Relaxed structures: CdGeBi2

The amount of Sn in CdGeBi2 was varied, by putting it in place of one Bi atom in cells of 32, 16 and 8 atoms. In each cell the atoms and the lattice relaxed.

Sn substituting for Bi in CdGeBi2 (P-4m2), 6.25% Sn, relaxed in LDA (VASP):
{"group": "Fmm2", "cell": {"a": 17.009, "b": 17.274, "c": 11.542}, "sites": [["Bi", "4a", 0, 0, 0.5541], ["Bi", "8b", 0.25, 0.25, 0.0554], ["Bi", "8c", 0, 0.2476, 0.5527], ["Bi", "8d", 0.2489, 0, 0.0521], ["Bi", "16e", 0.1231, 0.1242, 0.1919], ["Bi", "16e", 0.1248, 0.1246, 0.698], ["Cd", "8d", 0.1205, 0, 0.8787], ["Cd", "8d", 0.1252, 0, 0.3726], ["Cd", "16e", 0.1253, 0.2489, 0.3725], ["Ge", "8c", 0, 0.1217, 0.8814], ["Ge", "8c", 0, 0.1241, 0.374], ["Ge", "16e", 0.2487, 0.1253, 0.3745], ["Sn", "4a", 0, 0, 0.0646]]}

Sn substituting for Bi in CdGeBi2 (P-4m2), 12.5% Sn, relaxed in LDA (VASP):
16
Lattice="4.3078 4.2446 5.76 -4.3078 4.2446 -5.76 -4.3078 4.2446 5.76" pbc="T T T"
Ge -4.269 4.245 -5.697
Bi -4.27 6.372 -2.078
Ge -4.278 4.245 -0.034
Ge -0.03 4.245 -0.034
Cd -2.154 6.403 0.011
Cd -6.462 6.462 -0.025
Ge -4.347 8.489 0.063
Bi -2.154 4.245 2.059
Bi -2.154 8.489 2.12
Sn -6.462 8.489 2.161
Bi -4.346 6.362 3.682
Bi 0.038 6.362 3.682
Bi -4.346 10.616 3.682
Cd -2.154 6.272 5.735
Cd 2.154 6.331 5.771
Bi -2.154 8.489 7.704

Sn substituting for Bi in CdGeBi2 (P-4m2), 25% Sn, relaxed in LDA (VASP):
8
Lattice="-4.2961 4.1405 0 -4.2961 -4.1405 0 4.2961 0 5.8231" pbc="T T T"
Ge -8.536 0 0.037
Ge -4.352 0 0.037
Sn -6.444 0 2.138
Bi -2.148 0 2.076
Bi 0 -2.07 3.702
Bi 0 2.07 3.702
Cd -2.148 -2.04 5.8
Cd -2.148 2.04 5.8
